Magnetic moments of Nb2Co3Ga (P63/mmc)

The starting structure is Materials Project mp-1220716.

Method
VASP relaxed the atoms and the lattice in PBE, with PBE PAW potentials (Co, Ga_d, Nb_pv), a 520 eV cutoff, Gaussian smearing of 0.1 eV and 6×6×4 k-points along the computed cell's own vectors. The spins are collinear and spin–orbit coupling is left out, so no moment has an orbital part. An atom's moment is the part within a sphere round it, so the atoms' moments needn't add up to the cell's.

Computing times, on virtual CPUs of a shared Intel Xeon server
Method | k-points | Work | Runs | Total CPU time
PBE (VASP) | 6×6×4 | 1 cell of 12 atoms, relaxed | 5 | 6.3 h
A total includes any relaxation, mostly from another method's geometry, and further runs for band edges, spin states, other properties or references, whose cells and meshes can differ.

The PBE formation energy is against the pure elements, each relaxed by the same method, and has no fitted corrections. In a test on known compounds, such values lay typically 0.05 eV per atom from measured enthalpies, and over 0.18 in one case of ten. It doesn't show whether the crystal is stable against other compounds.

Structure
The crystal is hexagonal (P63/mmc). Its 12-atom cell in POSCAR format:
Nb2Co3Ga
1.0
4.9115 0 0
-2.4558 4.2535 0
0 0 7.6772
Co Ga Nb
6 2 4
Direct
0.1728 0.3456 0.25
0.6544 0.8272 0.25
0.1728 0.8272 0.25
0.8272 0.6544 0.75
0.3456 0.1728 0.75
0.8272 0.1728 0.75
0 0 0.5
0 0 0
0.6667 0.3333 0.4404
0.3333 0.6667 0.5596
0.3333 0.6667 0.9404
0.6667 0.3333 0.0596

Spin moments in μB, in the same order of atoms:
PBE: 0.00 0.00 0.00 0.00 0.00 0.00 0.00 0.00 0.00 0.00 0.00 0.00

Results
Property | Method and value
Net spin moment of the 12-atom cell | PBE gives 0.01 μB
Formation energy | PBE gives −0.249 eV/atom
Volume | PBE gives 13.37 Å³ per atom

In PBE the state given has no atom with a moment of 0.1 μB or more, and no gap or one of under 0.1 eV. Its spins started with sizes of 2.5 μB on Co. The crystal was first relaxed from a start with parallel spins, and two other patterns of signs were then tried at that geometry. Both ended with much the same moments as the first. An order that wasn't tried may lie lower. The relaxation kept the symmetry of the atoms and their starting spins. Any distortions of under 0.02 Å were then averaged out.

Experiment
The measured lattice constant a is 4.87 Å (Heletta et al., 2019; one of 2 reports), while PBE gives 4.912 Å. The measured lattice constant c is 7.892 Å (Heletta et al., 2019; one of 2 reports), while PBE gives 7.677 Å.